Relaxed structures: HfVO4

In HfVO4, every V atom was replaced by Zr or Sn. Each began in the structure of HfVO4, and the atoms and the lattice relaxed within its symmetry.

HfZrO4 (R-3m), held on the lattice of HfVO4, relaxed in PBEsol (VASP):
{"group": "R-3m", "cell": {"a": 3.465, "c": 16.644}, "sites": [["Hf", "3b", 0, 0, 0.5], ["O", "6c", 0, 0, 0.1265], ["O", "6c", 0, 0, 0.375], ["Zr", "3a", 0, 0, 0]]}
